Relaxed structures from a DFT study of a vacancy on O's site in ZnInGaO4 (R3m); ordered model, (1 Ga + 3 In)-coordinated O site

They can include metastable forms, forms that only their symmetry keeps from distorting, and reference structures, such as a clean host or a free molecule. Many lattices were held, and may come from another functional.

A supercell with the defect (9 Ga, 9 In, 35 O and 9 Zn atoms, charge +2), relaxed in r2SCAN:
62
Lattice="-4.9757 -8.6182 0 -9.9514 0 0 3.3171 -3.8303 -8.603" pbc="T T T"
Zn -11.597 -12.44 -8.591
Zn -8.293 -6.707 -8.592
Zn -0.004 -3.827 -8.593
Zn -6.605 -9.558 -8.533
O -3.309 -7.655 -8.274
O -8.302 -10.537 -8.074
O 1.672 -4.78 -8.06
O -4.932 -10.526 -7.993
O -1.688 -10.514 -8.036
O -0.033 -7.657 -8.041
O -6.607 -7.624 -7.993
O -4.974 -4.821 -8.036
O -1.672 -4.816 -8.041
Ga -3.313 -7.659 -6.44
Ga -11.617 -10.516 -6.065
Ga -8.295 -10.535 -6.085
O -9.956 -9.574 -6.079
O -6.638 -9.579 -6.109
Ga -9.977 -7.664 -6.064
O -8.308 -6.718 -6.079
Ga -8.297 -4.791 -6.081
Ga -4.963 -4.804 -6.065
Ga -1.673 -4.809 -6.064
O -6.625 -3.826 -6.085
O -3.317 -3.837 -6.079
O -0.018 -3.838 -6.078
Ga -4.975 -10.524 -6.044
Ga -6.625 -7.666 -6.044
O -1.758 -6.761 -5.967
O -3.316 -9.449 -5.931
O -4.865 -6.768 -5.932
O -6.624 -7.669 -4.101
O -9.988 -7.638 -4.097
O -8.301 -4.794 -4.13
O -4.975 -4.813 -4.116
O -1.657 -4.831 -4.097
O -6.655 -1.903 -4.116
O -3.302 -1.907 -4.133
O -0.002 -1.903 -4.101
In -9.942 -9.572 -3.09
In -8.303 -6.704 -3.064
In -9.956 -3.84 -3.064
In -6.64 -3.834 -3.083
In -3.308 -3.824 -3.09
In -13.272 -9.688 -2.99
In -6.648 -9.584 -3.023
In -5.074 -6.651 -2.991
In -11.494 -6.637 -2.897
O -4.968 -2.869 -2.057
O -11.69 -8.587 -2.049
O -8.305 -8.61 -1.976
O -4.888 -8.568 -2.048
O -3.33 -5.83 -2.05
O -6.678 -5.729 -2.003
O -8.3 -2.921 -2.002
O -1.657 -2.888 -1.976
O -9.886 -5.708 -1.911
Zn -6.65 -5.795 -0.076
Zn -8.345 -2.86 -0.075
Zn -4.917 -2.836 -0.124
Zn -3.328 -5.745 -0.003
Zn -6.64 -0.006 -0.002

A supercell with the defect (25 Ga, 25 In, 99 O and 25 Zn atoms, charge +2), relaxed in r2SCAN:
174
Lattice="-8.2929 -4.7879 8.603 0 9.5758 8.603 -8.2929 4.7879 -8.603" pbc="T T T"
Ga -9.953 3.83 -6.095
Ga -6.633 3.83 -6.095
O -8.293 4.788 -6.095
Ga -8.293 6.705 -6.095
O -9.963 3.824 -4.148
O -6.624 3.824 -4.148
O -8.293 6.716 -4.148
In -9.959 1.913 -3.088
In -6.627 1.913 -3.088
In -11.616 4.783 -3.088
In -8.293 4.788 -3.119
In -4.971 4.783 -3.088
In -9.95 7.668 -3.088
In -6.637 7.668 -3.088
In -13.272 1.914 -3.039
In -3.315 1.914 -3.039
In -8.293 10.537 -3.039
O -8.293 2.867 -2.061
O -9.957 5.749 -2.061
O -6.63 5.749 -2.061
O -11.598 2.88 -1.985
O -4.988 2.88 -1.985
O -8.293 8.604 -1.985
Zn -8.293 2.814 -0.142
Zn -10.004 5.776 -0.142
Zn -6.583 5.776 -0.142
Zn -13.271 0.014 -0.004
Zn -9.948 0.025 -0.002
Zn -6.639 0.025 -0.002
Zn -3.315 0.014 -0.004
Zn -14.916 2.864 -0.004
Zn -11.585 2.888 -0.014
Zn -5.002 2.888 -0.013
Zn -1.67 2.864 -0.004
Zn -13.246 5.737 -0.002
Zn -3.341 5.737 -0.002
Zn -11.591 8.603 -0.002
Zn -8.293 8.589 -0.014
Zn -4.996 8.603 -0.002
Zn -9.939 11.486 -0.004
Zn -6.648 11.486 -0.004
O -8.293 4.788 0.315
O -13.234 1.935 0.559
O -3.352 1.935 0.559
O -9.905 1.956 0.597
O -6.682 1.956 0.597
O -11.552 4.808 0.597
O -5.035 4.808 0.597
O -9.94 7.6 0.597
O -6.647 7.6 0.597
O -8.293 10.493 0.559
Ga -8.293 4.788 2.146
Ga -8.293 -0.952 2.527
Ga -11.604 -0.944 2.524
Ga -4.982 -0.944 2.524
O -13.265 0.007 2.509
O -9.939 0.03 2.518
O -6.648 0.03 2.518
O -3.321 0.007 2.509
Ga -13.258 1.922 2.521
Ga -3.328 1.922 2.521
O -14.92 2.873 2.509
O -1.667 2.872 2.509
Ga -14.913 4.787 2.524
Ga -1.674 4.787 2.524
O -13.237 5.742 2.518
O -3.35 5.742 2.518
Ga -13.264 7.658 2.527
Ga -3.323 7.658 2.528
O -11.591 8.592 2.518
O -4.995 8.592 2.519
Ga -11.602 10.521 2.524
Ga -8.293 10.521 2.521
Ga -4.985 10.521 2.524
O -9.947 11.484 2.509
O -6.639 11.484 2.509
Ga -9.933 1.944 2.563
Ga -6.653 1.944 2.563
O -11.588 2.886 2.554
O -4.999 2.886 2.554
Ga -11.576 4.79 2.563
Ga -5.01 4.79 2.563
Ga -9.936 7.63 2.563
Ga -6.65 7.63 2.563
O -8.293 8.592 2.554
O -8.293 3.014 2.693
O -9.83 5.675 2.693
O -6.757 5.675 2.694
O -11.603 -0.969 4.473
O -8.293 -0.967 4.483
O -4.983 -0.969 4.473
O -13.253 1.924 4.47
O -9.926 1.908 4.526
O -6.661 1.908 4.526
O -3.333 1.924 4.47
O -14.934 4.8 4.473
O -11.604 4.814 4.526
O -4.983 4.814 4.526
O -1.653 4.8 4.473
O -9.971 7.642 4.526
O -6.616 7.642 4.526
O -13.277 7.665 4.484
O -3.31 7.665 4.484
O -11.624 10.533 4.473
O -8.293 10.515 4.47
O -4.963 10.533 4.473
In -8.293 -2.884 5.551
In -9.963 -0.042 5.572
In -6.623 -0.042 5.572
In -11.621 2.867 5.552
In -4.966 2.867 5.552
In -13.311 5.757 5.572
In -3.275 5.757 5.572
In -14.937 8.624 5.551
In -11.641 8.649 5.572
In -8.293 8.63 5.552
In -4.945 8.649 5.572
In -1.65 8.624 5.551
In -8.293 2.718 5.687
In -10.086 5.823 5.686
In -6.501 5.823 5.686
O -9.872 3.876 6.549
O -6.714 3.876 6.549
O -8.293 6.611 6.549
O -9.955 -1.936 6.626
O -6.632 -1.936 6.626
O -11.614 0.959 6.621
O -4.972 0.959 6.621
O -13.27 3.827 6.621
O -3.317 3.827 6.621
O -14.947 6.711 6.626
O -1.639 6.711 6.626
O -13.286 9.589 6.626
O -9.949 9.579 6.621
O -6.638 9.579 6.621
O -3.301 9.589 6.626
O -8.293 0.863 6.677
O -11.692 6.751 6.677
O -4.894 6.751 6.677
Zn -9.953 3.83 8.606
Zn -6.634 3.83 8.605
Zn -8.293 6.704 8.605
Zn -8.293 0.916 8.658
Zn -11.647 6.724 8.658
Zn -4.94 6.724 8.658
O -11.612 2.872 9.14
O -8.293 2.867 9.118
O -4.975 2.872 9.14
O -9.957 5.749 9.118
O -6.63 5.749 9.118
O -8.293 8.619 9.14
O -8.293 -2.869 9.15
O -9.985 -0.007 9.163
O -6.602 -0.007 9.163
O -13.291 5.721 9.163
O -3.295 5.721 9.163
O -14.925 8.617 9.15
O -1.662 8.617 9.15
O -11.6 8.65 9.163
O -4.987 8.65 9.163
O -8.293 0.954 11.074
Ga -8.293 2.871 11.12
O -9.953 3.83 11.078
O -6.633 3.83 11.078
Ga -9.954 5.747 11.12
Ga -6.633 5.747 11.12
O -11.614 6.705 11.074
O -8.293 6.705 11.078
O -4.973 6.705 11.074
O -8.293 2.87 13.068
O -9.955 5.747 13.068
O -6.632 5.747 13.068
O -8.293 4.788 15.216
Zn -8.293 4.788 17.189

A supercell with the defect (9 Ga, 9 In, 35 O and 9 Zn atoms, charge +2), relaxed in HSE06:
62
Lattice="-4.9688 -8.6062 0 -9.9376 0 0 3.3125 -3.825 -8.6122" pbc="T T T"
Zn -11.583 -12.423 -8.605
Zn -6.596 -9.544 -8.549
O -3.303 -7.643 -8.274
O -8.29 -10.521 -8.075
O 1.667 -4.773 -8.061
O -4.93 -10.513 -7.995
O -1.685 -10.5 -8.041
O -6.603 -7.616 -7.995
O -0.03 -7.645 -8.046
O -4.969 -4.812 -8.041
O -1.669 -4.806 -8.046
Ga -3.306 -7.646 -6.448
Ga -11.601 -10.5 -6.069
Ga -8.284 -10.519 -6.09
O -9.944 -9.559 -6.079
O -6.629 -9.564 -6.103
Ga -9.962 -7.652 -6.071
O -8.297 -6.707 -6.075
Ga -8.287 -4.784 -6.086
Ga -4.957 -4.796 -6.07
Ga -1.67 -4.8 -6.071
O -6.616 -3.82 -6.084
O -3.313 -3.831 -6.079
O -0.019 -3.832 -6.075
Ga -4.969 -10.508 -6.049
O -3.311 -9.434 -5.952
Ga -6.616 -7.655 -6.05
O -4.857 -6.756 -5.953
O -1.755 -6.75 -5.981
O -6.609 -7.651 -4.106
O -9.977 -7.626 -4.1
O -8.289 -4.785 -4.133
O -4.969 -4.812 -4.118
O -1.655 -4.826 -4.1
O -6.652 -1.897 -4.118
O -3.3 -1.904 -4.139
O 0.006 -1.897 -4.106
In -9.929 -9.557 -3.104
In -8.291 -6.693 -3.078
In -9.943 -3.833 -3.078
In -6.631 -3.828 -3.096
In -3.304 -3.819 -3.104
In -13.253 -9.684 -2.983
In -6.638 -9.569 -3.044
In -5.076 -6.634 -2.983
In -11.472 -6.622 -2.9
O -11.676 -8.571 -2.069
O -4.88 -8.554 -2.069
O -3.324 -5.825 -2.069
O -4.961 -2.863 -2.074
O -8.29 -8.597 -1.998
O -6.676 -5.716 -2.011
O -8.289 -2.922 -2.011
O -1.654 -2.879 -1.998
O -9.871 -5.698 -1.927
Zn -6.644 -5.785 -0.076
Zn -8.334 -2.858 -0.076
Zn -4.91 -2.832 -0.133
Zn -8.285 -8.602 -0.002
Zn -3.323 -5.737 -0.009
Zn -1.657 -2.87 -0.002
Zn -6.632 -0.005 -0.008

A supercell with the defect (9 Ga, 9 In, 35 O and 9 Zn atoms, charge +2), relaxed in PBEsol:
62
Lattice="-4.9748 -8.6167 0 -9.9497 0 0 3.3166 -3.8296 -8.5971" pbc="T T T"
Zn -11.596 -12.437 -8.588
Zn -4.979 -12.441 -8.589
Zn -8.292 -6.704 -8.589
Zn -6.605 -9.555 -8.528
O -3.309 -7.653 -8.276
O -8.301 -10.534 -8.074
O 1.671 -4.777 -8.06
O -4.93 -10.523 -7.993
O -1.689 -10.512 -8.036
O -0.033 -7.655 -8.042
O -6.605 -7.621 -7.993
O -4.974 -4.819 -8.036
O -1.672 -4.813 -8.042
Ga -3.312 -7.656 -6.44
Ga -11.615 -10.512 -6.063
Ga -8.294 -10.532 -6.083
O -9.955 -9.571 -6.08
O -6.637 -9.577 -6.113
Ga -9.976 -7.661 -6.064
O -8.307 -6.717 -6.08
Ga -8.296 -4.79 -6.08
Ga -4.962 -4.803 -6.064
Ga -1.673 -4.808 -6.064
O -6.624 -3.825 -6.085
O -3.316 -3.835 -6.08
O -0.019 -3.836 -6.08
Ga -4.973 -10.519 -6.043
Ga -6.622 -7.664 -6.043
O -1.759 -6.759 -5.962
O -3.315 -9.444 -5.921
O -4.862 -6.766 -5.922
O -6.624 -7.669 -4.1
O -9.987 -7.636 -4.095
O -8.301 -4.792 -4.129
O -4.973 -4.81 -4.114
O -1.658 -4.83 -4.095
O -6.653 -1.901 -4.113
O -3.301 -1.905 -4.131
O -0.004 -1.902 -4.1
In -9.94 -9.569 -3.087
In -8.302 -6.702 -3.063
In -9.956 -3.838 -3.063
In -6.64 -3.833 -3.085
In -3.308 -3.823 -3.088
In -13.27 -9.684 -2.992
In -6.647 -9.582 -3.02
In -5.072 -6.649 -2.993
In -11.494 -6.635 -2.896
O -4.968 -2.867 -2.058
O -11.687 -8.587 -2.047
O -8.304 -8.607 -1.976
O -4.89 -8.567 -2.046
O -3.33 -5.826 -2.048
O -6.677 -5.726 -2.005
O -8.299 -2.919 -2.005
O -1.657 -2.886 -1.975
O -9.885 -5.706 -1.91
Zn -6.648 -5.793 -0.079
Zn -8.343 -2.857 -0.079
Zn -4.915 -2.834 -0.126
Zn -3.328 -5.744 -0.006
Zn -6.64 -0.005 -0.006
